Relaxed structures: MgOF

In MgOF, every O atom was replaced by S or Se. Each began in the structure of MgOF, and the atoms and the lattice relaxed within its symmetry.

MgOF (C2/m), relaxed in PBEsol+D3 (GPAW):
{"group": "C2/m", "cell": {"a": 6.754, "b": 3.246, "c": 5.347, "beta": 94.9}, "sites": [["F", "4i", 0.1427, 0, 0.8682], ["Mg", "4i", 0.1795, 0, 0.2523], ["O", "4i", 0.0974, 0.5, 0.452]]}

MgOF (C2/m), relaxed in PBE0-1/3 (VASP):
{"group": "C2/m", "cell": {"a": 6.769, "b": 3.243, "c": 5.338, "beta": 94.47}, "sites": [["F", "4i", 0.1442, 0, 0.8701], ["Mg", "4i", 0.1818, 0, 0.2535], ["O", "4i", 0.0956, 0.5, 0.4513]]}

MgOF (C2/m), relaxed in HSE06 (our DFT code):
{"group": "C2/m", "cell": {"a": 6.798, "b": 3.26, "c": 5.365, "beta": 94.35}, "sites": [["F", "4i", 0.1445, 0, 0.8704], ["Mg", "4i", 0.1819, 0, 0.2535], ["O", "4i", 0.0957, 0.5, 0.4516]]}

MgOF (C2/m), relaxed in vdW-DF-cx (SIESTA):
{"group": "C2/m", "cell": {"a": 6.826, "b": 3.311, "c": 5.453, "beta": 94.72}, "sites": [["F", "4i", 0.1432, 0, 0.8684], ["Mg", "4i", 0.1787, 0, 0.2535], ["O", "4i", 0.0985, 0.5, 0.452]]}

MgSF (C2/m), relaxed in r2SCAN (our DFT code):
{"group": "C2/m", "cell": {"a": 9.633, "b": 3.522, "c": 6.076, "beta": 100.12}, "sites": [["F", "4i", 0.1671, 0, 0.062], ["Mg", "4i", 0.2486, 0.5, 0.2126], ["S", "4i", 0.1097, 0.5, 0.5304]]}

MgSF (C2/m), relaxed in PBEsol (our DFT code):
{"group": "C2/m", "cell": {"a": 9.561, "b": 3.504, "c": 6.128, "beta": 100.59}, "sites": [["F", "4i", 0.1656, 0, 0.0601], ["Mg", "4i", 0.2485, 0.5, 0.2121], ["S", "4i", 0.1112, 0.5, 0.5278]]}

MgSF (C2/m), relaxed in PBEsol+D3 (GPAW):
{"group": "C2/m", "cell": {"a": 9.469, "b": 3.459, "c": 6.091, "beta": 103.4}, "sites": [["F", "4i", 0.1585, 0, 0.0453], ["Mg", "4i", 0.2417, 0.5, 0.2084], ["S", "4i", 0.1125, 0.5, 0.5234]]}

MgSF (C2/m), relaxed in HSE06 (our DFT code):
{"group": "C2/m", "cell": {"a": 9.621, "b": 3.53, "c": 6.095, "beta": 99.63}, "sites": [["F", "4i", 0.1689, 0, 0.0648], ["Mg", "4i", 0.2495, 0, 0.7866], ["S", "4i", 0.1092, 0.5, 0.5305]]}

MgSF (C2/m), relaxed in vdW-DF-cx (SIESTA):
{"group": "C2/m", "cell": {"a": 9.647, "b": 3.532, "c": 6.226, "beta": 103.0}, "sites": [["F", "4i", 0.1602, 0, 0.0483], ["Mg", "4i", 0.2446, 0.5, 0.2099], ["S", "4i", 0.1125, 0.5, 0.524]]}

MgSeF (C2/m), unstable to distortion according to a learned potential, relaxed in PBEsol (our DFT code):
{"group": "C2/m", "cell": {"a": 10.455, "b": 3.513, "c": 6.431, "beta": 103.93}, "sites": [["F", "4i", 0.1698, 0, 0.0435], ["Mg", "4i", 0.241, 0.5, 0.1981], ["Se", "4i", 0.1188, 0.5, 0.5134]]}

MgSeF (C2/m), unstable to distortion according to a learned potential, relaxed in PBE0-1/3 (VASP):
{"group": "C2/m", "cell": {"a": 10.414, "b": 3.556, "c": 6.347, "beta": 102.03}, "sites": [["F", "4i", 0.1742, 0, 0.0528], ["Mg", "4i", 0.2437, 0.5, 0.2008], ["Se", "4i", 0.1158, 0.5, 0.5192]]}

MgSeF (C2/m), unstable to distortion according to a learned potential, relaxed in HSE06 (our DFT code):
{"group": "C2/m", "cell": {"a": 10.458, "b": 3.577, "c": 6.384, "beta": 101.97}, "sites": [["F", "4i", 0.1743, 0, 0.0526], ["Mg", "4i", 0.244, 0.5, 0.2004], ["Se", "4i", 0.1165, 0.5, 0.5189]]}

MgSeF (C2/m), unstable to distortion according to a learned potential, relaxed in vdW-DF-cx (SIESTA):
{"group": "C2/m", "cell": {"a": 10.705, "b": 3.527, "c": 6.523, "beta": 108.38}, "sites": [["F", "4i", 0.1636, 0, 0.0245], ["Mg", "4i", 0.2362, 0.5, 0.194], ["Se", "4i", 0.1191, 0.5, 0.5042]]}
